Relaxed structures: Zr2RuZn

Films of Zr2RuZn with (110) faces were cut to different thicknesses. Each has the bulk's composition, and bare surfaces. The in-plane lattice was held at the bulk's, and all atoms relaxed.

Zr2RuZn (P4/mmm), relaxed in r2SCAN+D3(BJ)-ATM:
{"group": "P4/mmm", "cell": {"a": 3.265, "c": 6.638}, "sites": [["Ru", "1c", 0.5, 0.5, 0], ["Zn", "1d", 0.5, 0.5, 0.5], ["Zr", "2g", 0, 0, 0.2439]]}

The (110) surface of Zr2RuZn (P4/mmm), 4.6 Å film, relaxed in r2SCAN:
8
Lattice="6.6644 0 0 0 4.6297 0 0 0 15.2968" pbc="T T F"
Zr 1.505 2.315 6.47
Zr 5.16 2.315 6.47
Zn 3.332 0 6.642
Ru 0 0 6.693
Ru 0 2.315 8.604
Zn 3.332 2.315 8.655
Zr 1.505 0 8.827
Zr 5.16 0 8.827

The (110) surface of Zr2RuZn (P4/mmm), 4.6 Å film, relaxed in PBEsol:
8
Lattice="6.5951 0 0 0 4.5935 0 0 0 15.2968" pbc="T T F"
Zr 1.499 2.297 6.483
Zr 5.096 2.297 6.483
Zn 3.298 0 6.632
Ru 0 0 6.697
Ru 0 2.297 8.6
Zn 3.298 2.297 8.665
Zr 1.499 0 8.814
Zr 5.096 0 8.814

The (110) surface of Zr2RuZn (P4/mmm), 4.6 Å film, relaxed in r2SCAN+D3(BJ)-ATM:
8
Lattice="6.6382 0 0 0 4.6183 0 0 0 15.2968" pbc="T T F"
Zr 1.503 2.309 6.464
Zr 5.135 2.309 6.464
Zn 3.319 0 6.639
Ru 0 0 6.69
Ru 0 2.309 8.606
Zn 3.319 2.309 8.657
Zr 1.503 0 8.832
Zr 5.135 0 8.832

The (110) surface of Zr2RuZn (P4/mmm), 6.9 Å film, relaxed in r2SCAN:
12
Lattice="6.6644 0 0 0 4.6297 0 0 0 17.5935" pbc="T T F"
Zn 3.332 0 6.512
Zr 1.506 2.315 6.461
Zr 5.158 2.315 6.461
Ru 0 0 6.666
Zr 1.604 0 8.797
Zr 5.06 0 8.797
Ru 0 2.315 8.797
Zn 3.332 2.315 8.797
Ru 0 0 10.928
Zn 3.332 0 11.082
Zr 1.506 2.315 11.132
Zr 5.158 2.315 11.132

The (110) surface of Zr2RuZn (P4/mmm), 6.9 Å film, relaxed in PBEsol:
12
Lattice="6.5951 0 0 0 4.5935 0 0 0 17.5935" pbc="T T F"
Zn 3.298 0 6.513
Zr 1.494 2.297 6.494
Zr 5.101 2.297 6.494
Ru 0 0 6.676
Zr 1.597 0 8.797
Zr 4.998 0 8.797
Ru 0 2.297 8.797
Zn 3.298 2.297 8.797
Ru 0 0 10.917
Zn 3.298 0 11.081
Zr 1.494 2.297 11.1
Zr 5.101 2.297 11.1

The (110) surface of Zr2RuZn (P4/mmm), 6.9 Å film, relaxed in r2SCAN+D3(BJ)-ATM:
12
Lattice="6.6382 0 0 0 4.6183 0 0 0 17.5935" pbc="T T F"
Zn 3.319 0 6.513
Zr 1.505 2.309 6.461
Zr 5.133 2.309 6.461
Ru 0 0 6.665
Zr 1.601 0 8.797
Zr 5.037 0 8.797
Ru 0 2.309 8.797
Zn 3.319 2.309 8.797
Ru 0 0 10.928
Zn 3.319 0 11.08
Zr 1.505 2.309 11.132
Zr 5.133 2.309 11.132

The (110) surface of Zr2RuZn (P4/mmm), 9.2 Å film, relaxed in r2SCAN:
16
Lattice="6.6644 0 0 0 4.6297 0 0 0 19.8903" pbc="T T F"
Zr 1.5 2.315 6.44
Zr 5.165 2.315 6.44
Zn 3.332 0 6.511
Ru 0 0 6.676
Zn 3.332 2.315 8.712
Zr 1.62 0 8.792
Zr 5.044 0 8.792
Ru 0 2.315 8.779
Ru 0 0 11.111
Zr 1.62 2.315 11.098
Zr 5.044 2.315 11.098
Zn 3.332 0 11.178
Ru 0 2.315 13.215
Zn 3.332 2.315 13.38
Zr 1.5 0 13.45
Zr 5.165 0 13.45

The (110) surface of Zr2RuZn (P4/mmm), 9.2 Å film, relaxed in PBEsol:
16
Lattice="6.5951 0 0 0 4.5935 0 0 0 19.8903" pbc="T T F"
Zn 3.298 0 6.531
Zr 1.487 2.297 6.481
Zr 5.108 2.297 6.481
Ru 0 0 6.692
Zn 3.298 2.297 8.719
Zr 1.607 0 8.807
Zr 4.988 0 8.807
Ru 0 2.297 8.79
Ru 0 0 11.1
Zr 1.607 2.297 11.084
Zr 4.988 2.297 11.084
Zn 3.298 0 11.171
Ru 0 2.297 13.198
Zr 1.487 0 13.41
Zr 5.108 0 13.41
Zn 3.298 2.297 13.359

The (110) surface of Zr2RuZn (P4/mmm), 9.2 Å film, relaxed in r2SCAN+D3(BJ)-ATM:
16
Lattice="6.6382 0 0 0 4.6183 0 0 0 19.8903" pbc="T T F"
Zr 1.498 2.309 6.442
Zr 5.14 2.309 6.442
Zn 3.319 0 6.516
Ru 0 0 6.678
Zn 3.319 2.309 8.713
Zr 1.617 0 8.796
Zr 5.021 0 8.796
Ru 0 2.309 8.783
Ru 0 0 11.108
Zr 1.617 2.309 11.094
Zr 5.021 2.309 11.094
Zn 3.319 0 11.177
Ru 0 2.309 13.212
Zr 1.498 0 13.448
Zr 5.14 0 13.448
Zn 3.319 2.309 13.375

The (110) surface of Zr2RuZn (P4/mmm), 11.5 Å film, relaxed in r2SCAN:
20
Lattice="6.6644 0 0 0 4.6297 0 0 0 22.1871" pbc="T T F"
Zr 1.498 2.315 6.434
Zr 5.167 2.315 6.434
Zn 3.332 0 6.508
Ru 0 0 6.654
Zn 3.332 2.315 8.715
Zr 1.611 0 8.777
Zr 5.053 0 8.777
Ru 0 2.315 8.781
Ru 0 0 11.094
Zn 3.332 0 11.094
Zr 1.634 2.315 11.094
Zr 5.03 2.315 11.094
Zr 1.611 0 13.41
Zr 5.053 0 13.41
Ru 0 2.315 13.406
Zn 3.332 2.315 13.472
Ru 0 0 15.533
Zn 3.332 0 15.679
Zr 1.498 2.315 15.753
Zr 5.167 2.315 15.753

The (110) surface of Zr2RuZn (P4/mmm), 11.5 Å film, relaxed in PBEsol:
20
Lattice="6.5951 0 0 0 4.5935 0 0 0 22.1871" pbc="T T F"
Zn 3.298 0 6.533
Zr 1.487 2.297 6.483
Zr 5.108 2.297 6.483
Ru 0 0 6.68
Zn 3.298 2.297 8.739
Zr 1.598 0 8.798
Zr 4.997 0 8.798
Ru 0 2.297 8.796
Ru 0 0 11.094
Zn 3.298 0 11.094
Zr 1.616 2.297 11.094
Zr 4.979 2.297 11.094
Zr 1.598 0 13.389
Zr 4.997 0 13.389
Ru 0 2.297 13.391
Zn 3.298 2.297 13.448
Ru 0 0 15.507
Zn 3.298 0 15.654
Zr 1.487 2.297 15.704
Zr 5.108 2.297 15.704

The (110) surface of Zr2RuZn (P4/mmm), 11.5 Å film, relaxed in r2SCAN+D3(BJ)-ATM:
20
Lattice="6.6382 0 0 0 4.6183 0 0 0 22.1871" pbc="T T F"
Zr 1.496 2.309 6.439
Zr 5.142 2.309 6.439
Zn 3.319 0 6.516
Ru 0 0 6.659
Zn 3.319 2.309 8.72
Zr 1.608 0 8.783
Zr 5.031 0 8.783
Ru 0 2.309 8.786
Ru 0 0 11.094
Zn 3.319 0 11.094
Zr 1.631 2.309 11.094
Zr 5.007 2.309 11.094
Zr 1.608 0 13.404
Zr 5.031 0 13.404
Ru 0 2.309 13.401
Zn 3.319 2.309 13.467
Ru 0 0 15.528
Zn 3.319 0 15.671
Zr 1.496 2.309 15.748
Zr 5.142 2.309 15.748
